Relaxed structures: GaAlN2

A uniaxial stress strained GaAlN2 along [0001]. Positive strain is tensile. Indices refer to the conventional cell of the ordered crystal (R-3m). On the cubic axes of the simpler crystal in which Al and Ga aren't told apart, [0001] is of the type <111>. The atoms and the rest of the lattice relaxed, so that the only stress is the imposed one.

GaAlN2 (R-3m), -0.8% uniaxial strain along [0001], relaxed in PBEsol (Quantum ESPRESSO):
{"group": "R-3m", "cell": {"a": 2.927, "c": 14.213}, "sites": [["Al", "3b", 0, 0, 0.5], ["Ga", "3a", 0, 0, 0], ["N", "6c", 0, 0, 0.2465]]}

GaAlN2 (R-3m), -0.8% uniaxial strain along [0001], relaxed in PBE (VASP):
{"group": "R-3m", "cell": {"a": 2.954, "c": 14.349}, "sites": [["Al", "3b", 0, 0, 0.5], ["Ga", "3a", 0, 0, 0], ["N", "6c", 0, 0, 0.2461]]}

GaAlN2 (R-3m), +0.8% uniaxial strain along [0001], relaxed in PBEsol (Quantum ESPRESSO):
{"group": "R-3m", "cell": {"a": 2.922, "c": 14.442}, "sites": [["Al", "3b", 0, 0, 0.5], ["Ga", "3a", 0, 0, 0], ["N", "6c", 0, 0, 0.2465]]}

GaAlN2 (R-3m), +0.8% uniaxial strain along [0001], relaxed in PBE (VASP):
{"group": "R-3m", "cell": {"a": 2.949, "c": 14.58}, "sites": [["Al", "3b", 0, 0, 0.5], ["Ga", "3a", 0, 0, 0], ["N", "6c", 0, 0, 0.2461]]}

GaAlN2 (R-3m), +1.6% uniaxial strain along [0001], relaxed in PBEsol (Quantum ESPRESSO):
{"group": "R-3m", "cell": {"a": 2.919, "c": 14.556}, "sites": [["Al", "3b", 0, 0, 0.5], ["Ga", "3a", 0, 0, 0], ["N", "6c", 0, 0, 0.2465]]}

GaAlN2 (R-3m), +1.6% uniaxial strain along [0001], relaxed in PBE (VASP):
{"group": "R-3m", "cell": {"a": 2.947, "c": 14.696}, "sites": [["Al", "3b", 0, 0, 0.5], ["Ga", "3a", 0, 0, 0], ["N", "6c", 0, 0, 0.246]]}

GaAlN2 (R-3m), +1.6% uniaxial strain along [0001], other dimensions held, relaxed in PBEsol (Quantum ESPRESSO):
{"group": "R-3m", "cell": {"a": 2.924, "c": 14.556}, "sites": [["Al", "3b", 0, 0, 0.5], ["Ga", "3a", 0, 0, 0], ["N", "6c", 0, 0, 0.2465]]}

GaAlN2 (R-3m), +1.6% uniaxial strain along [0001], other dimensions held, relaxed in PBE (VASP):
{"group": "R-3m", "cell": {"a": 2.951, "c": 14.696}, "sites": [["Al", "3b", 0, 0, 0.5], ["Ga", "3a", 0, 0, 0], ["N", "6c", 0, 0, 0.246]]}
